Crystal record: GdEr3S5Se (P21/m)

The starting structure is that of Er2S3 (P21/m), with the Er on one of its sites replaced by Gd, and the S on one of its sites replaced by Se.

VASP relaxed the atoms and the lattice in PBE+U, with PBE PAW potentials (S, Se, Gd, Er_3), a 520 eV cutoff, Gaussian smearing of 0.05 eV, U = 6 eV on Gd f and 2×6×2 k-points along the computed cell's own vectors. The spins are collinear and spin–orbit coupling is left out, so no moment has an orbital part. An atom's moment is the part within a sphere round it, so the atoms' moments needn't add up to the cell's. In a test, a search of spin orders like the one below ended with antiparallel spins for three in four known antiferromagnets, and with parallel ones for seven in eight ferromagnets.

Computing times, on virtual CPUs of a shared Intel Xeon server
Method | k-points | Work | Runs | Total CPU time
PBE+U (VASP) | 2×6×2 | 1 cell of 20 atoms, relaxed | 3 | 4.8 h
A total includes any relaxation, mostly from another method's geometry, and further runs for band edges, spin states, other properties or references, whose cells and meshes can differ.

The 4f electrons of Er are frozen in the core, as in Er³⁺, so no computed moment includes theirs. By Hund's rules the free ion has 9 μB, from spin and orbit together, and a crystal's field can lower that. The PBE+U formation energy is against the pure elements, each relaxed by the same method. It includes the fitted corrections of Wang et al. (2021) that the Materials Project uses: −0.503 eV for each S and −0.472 eV for each Se. In a test on known compounds, such values lay typically 0.05 eV per atom from measured enthalpies, and over 0.18 in one case of ten. It doesn't show whether the crystal is stable against other compounds.

The crystal is monoclinic, P21/m (No. 11), with a = 11.087 Å, b = 3.970 Å, c = 11.297 Å, β = 108.7°. These and the sites are of the conventional cell, and the computed one has 20 atoms.

Element | Site | Position | Spin moment in PBE+U, without the 4f electrons of Er (μB)
S | 2e | 0.6155, 1/4, 0.4620 | −0.03
S | 2e | 0.3037, 1/4, 0.7533 | −0.01
S | 2e | 0.0239, 3/4, 0.3896 | 0.00
S | 2e | 0.4209, 1/4, 0.0956 | −0.01
S | 2e | 0.8939, 1/4, 0.0583 | 0.00
Se | 2e | 0.2421, 1/4, 0.2738 | −0.02
Gd | 2e | 0.5396, 1/4, 0.6913 | 6.87
Er | 2e | 0.6596, 1/4, 0.0832 | 0.00
Er | 2e | 0.1789, 1/4, 0.5064 | 0.00
Er | 2e | 0.0552, 3/4, 0.1653 | −0.01

Net spin moment of the 20-atom cell, without the 4f electrons of Er: PBE+U gives 14.00 μB
Formation energy: PBE+U gives −2.334 eV/atom
Volume: PBE+U gives 23.55 Å³ per atom

In PBE+U the state given has parallel spins, and a gap at the computed k-points. Its spins started with sizes of 7 μB on Gd. The crystal was first relaxed from a start with parallel spins, and one other pattern of signs was then tried at that geometry. The first state is the one given. The other had antiparallel spins that cancel, and lay within 1 meV per atom of Gd of it, above or below. So small a difference leaves the true order open. The relaxation kept the symmetry of the atoms and their starting spins. Any distortions of under 0.02 Å were then averaged out.